Crystal record: Y3PtZn2 (P-3m1)

This crystal was modelled from Sc3PtZn2 (P-3m1) by replacing Sc by Y.

The DFT code relaxed the cell in r2SCAN, with the DFT code's soft PAW datasets, plane waves to 500 eV, Gaussian smearing of 0.1 eV. A copy was also relaxed with PBEsol.

Computing times, on virtual CPUs of a shared AMD EPYC server
Method | k-points | One run
r2SCAN | 9×9×6 | 46 s on 1 CPU
PBEsol | 9×9×6 | 26 s on 1 CPU
r2SCAN+D3(BJ)-ATM | 9×9×6 | 26 s on 1 CPU
HSE06 | 7×7×5 | 42 s on 4 CPUs
One run is the wall time to compute the 6-atom cell from scratch, at fixed geometry with those k-points, plus any analysis of its bands, orbitals and charges, which differs between methods.

The plasma energy is the unscreened one, from the bands' slopes on the Fermi surface, which was sampled on a fine grid of its own, and not on the k-mesh. It is not the plasmon's energy, which is shifted by transitions between bands. Among metals that have been measured, Drude fits to optical data mostly come within 10% of such values for simple and noble metals. They are up to about 40% lower for transition metals and their compounds, and lower still for strongly correlated ones. The mean over directions is a root mean square. Spin-orbit coupling can matter with Pt: in tests on metals with 5d elements, it lowered the plasma energy by 5% typically and 17% at most. The resistivity is only the part that phonons cause in a perfect, ordered crystal, by the Boltzmann equation with harmonic phonons and no thermal expansion. In tests, half of 74 compounds measured 1.1 to 2 times r2SCAN's value, or 1.2 to 2.1 times PBEsol's, in part from their defects. A quarter measured more, carbides often several times as much, and a few about a third less than was computed. Spin-orbit coupling is left out, and can matter with Pt: in tests with Ta, W, Re, Ir and Pt, leaving it out put the resistivity 4 to 36% low. The mean over directions is the inverse of the mean conductivity, and is near a polycrystal's value.

The crystal is trigonal (P-3m1). Its primitive cell in POSCAR format:
Y3PtZn2
1.0
4.9756 0 0
-2.4878 4.309 0
0 0 6.1435
Y Zn Pt
3 2 1
Direct
0 0 0
0.3333 0.6667 0.3451
0.6667 0.3333 0.6549
0.3333 0.6667 0.8557
0.6667 0.3333 0.1443
0 0 0.5

Formation energy (eV/atom): r2SCAN gives −0.721, PBEsol gives −0.649
Volume per atom (Å³): r2SCAN gives 21.95, PBEsol gives 21.26
Resistivity from phonons at 300 K (mean over directions), in μΩ cm: r2SCAN gives 40.7, PBEsol gives 46.3
Drude plasma energy (mean over directions), in eV: r2SCAN gives 3.94, PBEsol gives 3.62

It has no band gap in r2SCAN. It has none in HSE06 either.

At 0 K, r2SCAN finds no imaginary vibration in a supercell of 108 atoms.